Crystal record: GdCu6Zn2In4 (Immm)

The starting structure is that of TbCu6In6 (Immm), with Tb replaced by Gd, and the In on one of its sites replaced by Zn.

VASP relaxed the atoms and the lattice in PBE+U, with PBE PAW potentials (Cu, Zn, In_d, Gd), a 520 eV cutoff, Gaussian smearing of 0.1 eV, U = 6 eV on Gd f and 4×4×4 k-points along the computed cell's own vectors. The spins are collinear and spin–orbit coupling is left out, so no moment has an orbital part. An atom's moment is the part within a sphere round it, so the atoms' moments needn't add up to the cell's. In a test, a search of spin orders like the one below ended with antiparallel spins for three in four known antiferromagnets, and with parallel ones for seven in eight ferromagnets.

Computing times, on virtual CPUs of a shared Intel Xeon server
Method | k-points | Work | Runs | Total CPU time
PBE+U (VASP) | 4×4×4 | 1 cell of 26 atoms, relaxed | 10 | 42 h
A total includes any relaxation, mostly from another method's geometry, and further runs for band edges, spin states, other properties or references, whose cells and meshes can differ.

The PBE+U formation energy is against the pure elements, each relaxed by the same method, and has no fitted corrections. In a test on known compounds, such values lay typically 0.05 eV per atom from measured enthalpies, and over 0.18 in one case of ten. It doesn't show whether the crystal is stable against other compounds.

The crystal is orthorhombic (Immm). Its 26-atom cell in fractional coordinates:
a, b, c = 7.012, 7.012, 10.153 Å; α, β, γ = 106.93°, 108.17°, 97.29°
Cu 0.5 0 0
Cu 0.25 0 0.75
Cu 0 0.5 0
Cu 0.75 0.5 0.75
Cu 0.6436 0.2128 0.8564
Cu 0.8564 0.7872 0.6436
Cu 0 0 0.5
Cu 0.75 0 0.25
Cu 0.5 0.5 0.5
Cu 0.25 0.5 0.25
Cu 0.1436 0.2128 0.3564
Cu 0.3564 0.7872 0.1436
Zn 0.9375 0.1875 0.75
Zn 0.5625 0.8125 0.75
Zn 0.4375 0.1875 0.25
Zn 0.0625 0.8125 0.25
In 0.1701 0.6599 0.8299
In 0.3299 0.3401 0.6701
In 0.6582 0.6582 0
In 0.3418 0.3418 0
In 0.6701 0.6599 0.3299
In 0.8299 0.3401 0.1701
In 0.1582 0.6582 0.5
In 0.8418 0.3418 0.5
Gd 0 0 0
Gd 0.5 0 0.5

Spin moments in μB, in the same order of atoms:
PBE+U: 0.00 0.00 0.00 0.00 0.00 0.00 0.00 0.00 0.00 0.00 0.00 0.00 0.00 0.00 0.00 0.00 0.00 0.00 0.00 0.00 0.00 0.00 0.00 0.00 6.94 −6.94

Net spin moment of the 26-atom cell: PBE+U gives 0.00 μB
Formation energy: PBE+U gives −0.161 eV/atom
Volume: PBE+U gives 16.94 Å³ per atom

In PBE+U the state given has antiparallel spins that cancel, and no gap or one of under 0.1 eV. Its spins started with sizes of 7 μB on Gd. The cell was doubled to hold this order. The crystal was first relaxed from a start with parallel spins, and two other patterns of signs were then tried at that geometry. The lower lay 3 meV per atom of Gd below the first state, so it was relaxed in its turn and is the one given. The first had parallel spins, with a net moment of 14.47 μB for this cell. So small a difference leaves the true order open. The relaxation kept the symmetry of the atoms and their starting spins. Any distortions of under 0.02 Å were then averaged out.